Relaxed structures: TaInPCl

Biaxial strain was applied to a sheet of TaInPCl in its plane. Positive strain is tensile. Only the atoms relaxed in the strained cells.

A sheet of TaInPCl, -1.5% biaxial strain in its plane, relaxed in PBE (VASP):
4
Lattice="3.2516 0 0 -1.6258 2.8159 0 0 0 18.8889" pbc="T T F"
In 0 1.877 6.393
P 0 1.877 9.03
Ta 1.626 0.939 10.61
Cl 0 1.877 12.359

A sheet of TaInPCl, +1.5% biaxial strain in its plane, relaxed in PBE (VASP):
4
Lattice="3.3506 0 0 -1.6753 2.9017 0 0 0 18.8889" pbc="T T F"
In 0 1.934 6.421
P 0 1.934 9.059
Ta 1.675 0.967 10.598
Cl 0 1.934 12.312

A sheet of TaInPCl, +3% biaxial strain in its plane, relaxed in PBE (VASP):
4
Lattice="3.4001 0 0 -1.7001 2.9446 0 0 0 18.8889" pbc="T T F"
In 0 1.963 6.436
P 0 1.963 9.074
Ta 1.7 0.982 10.592
Cl 0 1.963 12.289
